Crystal record: RbO3 (I4/mcm)

RbO3 was derived from KO3 (I4/mcm) by replacing K by Rb.

How was it computed?
PBE: plane-wave DFT (VASP), gave the structure
SevenNet-l3i5: machine-learned potential, relaxed for itself

Computing times, on virtual CPUs of a shared server
Method | k-points | One run
PBE (VASP) | 6×6×6 | 2.6 min on 4 CPUs
SevenNet-l3i5 | n/a | under 1 s on 1 CPU
One run is the wall time to compute the 16-atom cell from scratch, at fixed geometry with those k-points, plus any analysis of its bands, orbitals and charges, which differs between methods.

The density of states is a broadened average over interpolated bands, and can be 20% or more from the value at the Fermi level itself. The orbitals' densities at the program's own Fermi level add up to more than the PBE density of states. Two such values in three are over 10% too low, and some by half. A review of the runs doubts the density of states, as the average over energy may be far from the value at the Fermi level itself, and can even change the other way.

Where are the atoms?
The crystal is tetragonal (I4/mcm). Its primitive cell in extended XYZ format, in Å:
16
Lattice="-4.5724 4.5724 3.8242 4.5724 -4.5724 3.8242 4.5724 4.5724 -3.8242" pbc="T T T"
O 0.658 2.296 3.824
O 2.296 -0.658 3.824
O 2.276 5.231 0
O 3.914 2.276 0
O 2.569 2.003 0
O 2.569 -2.003 3.824
O 2.003 6.576 0
O 2.003 2.569 3.824
O 2.296 0.658 0
O 3.914 -2.276 3.824
O 0.658 6.849 0
O 2.276 3.914 3.824
Rb 0 4.572 1.912
Rb 4.572 0 1.912
Rb 0 0 1.912
Rb 0 0 5.736

What is known of its stability?
At 0 K, SevenNet-l3i5 finds no imaginary vibration at the zone centre.

What does the calculation predict?
Formation energy (eV/atom): PBE gives −0.599, SevenNet-l3i5 gives −0.643
Volume per atom (Å³): PBE gives 19.99, SevenNet-l3i5 gives 19.99
Bulk modulus (GPa): SevenNet-l3i5 gives 14
Density of states within 0.4 eV of E_F (states/eV per atom): PBE gives 0.68

It has no band gap in PBE, and the states at the Fermi level are mainly O p. In Quantum ESPRESSO, PBE gives a formation energy of −0.539 eV/atom.

What has been measured?
A sample of this composition has been made, with a cell that fits P21/c (Schnick et al., 1985).